CsTlZn2P2 (P-3m1)

This crystal was built from RbTlZn2Sb2 (P-3m1) by replacing Sb by P, then replacing Rb by Cs.

How was it computed?
Structure relaxed by PBEsol in the program VASP. Relaxed separately: the hybrid HSE06 (VASP), the machine-learned potential PET-OMat-S and r2SCAN (GPAW).

Computing times, on virtual CPUs of a shared Intel Xeon server
Method | k-points | One run
PBEsol (VASP) | 7×7×2 | not given
r2SCAN (GPAW) | 7×7×2 | 5.8 min on 2 CPUs
MS-B86bl (VASP) | 7×7×2 | not given
HSE06 (VASP) | 5×5×2 | not given
PET-OMat-S | n/a | under 1 s on 1 CPU
One run is the wall time to compute the 6-atom cell from scratch, at fixed geometry with those k-points, plus any analysis of its bands, orbitals and charges, which differs between methods. Semilocal runs correct the energies, forces and stresses of HSE06 (VASP) for a coarse k-mesh, and a single run's time leaves them out.

Spin-orbit coupling is left out of the properties listed below, though the crystal holds Tl. The formation energy's elemental references include orthorhombic P. The HSE06 k-mesh is coarse, which can put its gap about 0.05 eV off.

Where are the atoms?
data_CsTlZn2P2
_symmetry_space_group_name_H-M 'P-3m1'
_symmetry_Int_Tables_number 164
_cell_length_a 4.041
_cell_length_b 4.041
_cell_length_c 10.586
_cell_angle_alpha 90
_cell_angle_beta 90
_cell_angle_gamma 120
loop_
_atom_site_label
_atom_site_fract_x
_atom_site_fract_y
_atom_site_fract_z
Zn1 0.3333 0.6667 0.278
Cs1 0 0 0
P1 0.6667 0.3333 0.2665
Tl1 0 0 0.5

What does the calculation predict?
Property | PBEsol | HSE06 | PET-OMat-S | r2SCAN
Band gap (eV) | 0.28 | 0.97 | n/a | 0.51
Formation energy (eV/atom) | −0.225 | −0.275 | −0.255 | −0.342
Volume per atom (Å³) | 24.95 | 26.38 | 26.71 | 25.85
Bulk modulus (GPa) | 44 | n/a | 37 | 43
Harmonic-mean electron mass (m_e) | n/a | n/a | n/a | 0.297
Harmonic-mean hole mass (m_e) | n/a | n/a | n/a | 0.22
Shear modulus (GPa) | 27 | n/a | 19 | 27
Debye temperature from elasticity (K) | 241 | n/a | 205 | 245
Highest TO phonon at Γ (cm⁻¹) | 330 | n/a | 301 | 332

What is known of its stability?
At 0 K, PBEsol finds no imaginary vibration at the zone centre.